Tetragonal Mn3CoNi8 from first principles

The starting structure is that of MnNi3 (Pm-3m), with 1/9 of the Ni replaced by Co in one ordered arrangement.

VASP relaxed the cell in LDA, with PBE PAW potentials (Mn_pv, Co, Ni), a 500 eV cutoff, Gaussian smearing of 0.1 eV. A copy was also relaxed with the machine-learned potential SevenNet-l3i5.

Computing times, on virtual CPUs of a shared server
Method | k-points | One run
LDA (VASP) | 9×9×3 | 3.5 min on 4 CPUs
SevenNet-l3i5 | n/a | 1.3 s on 1 CPU
One run is the wall time to compute the 12-atom cell from scratch, at fixed geometry with those k-points, plus any analysis of its bands, orbitals and charges, which differs between methods.

The density of states is a broadened average over interpolated bands, and can be 20% or more from the value at the Fermi level itself. The formation energy's elemental references include antiferromagnetic fcc Mn. The spins were started parallel, and another order may lie lower. The k-mesh alone can make changes of about 3% in the density of states, so its trend here is hardly resolved.

Property | LDA | SevenNet-l3i5
Formation energy (eV/atom) | −0.013 | −0.082
Spin moment per atom (μB) | 0.94 | n/a
Volume per atom (Å³) | 10.26 | 11.25
Bulk modulus (GPa) | n/a | 177
Density of states within 0.4 eV of E_F (states/eV per atom) | 1.20 | n/a

It has no band gap in LDA, and the states at the Fermi level are mainly Ni d and Mn d.

At 0 K, SevenNet-l3i5 finds no imaginary vibration in a supercell of 48 atoms.

The crystal is tetragonal, P4/mmm (No. 123), with a = 3.436 Å, c = 10.422 Å. Its sites are Mn 1a (0, 0, 0), 2g (0, 0, 0.3330); Co 1c (1/2, 1/2, 0); Ni 4i (0, 1/2, 0.1654), 2e (0, 1/2, 1/2), 2h (1/2, 1/2, 0.3334).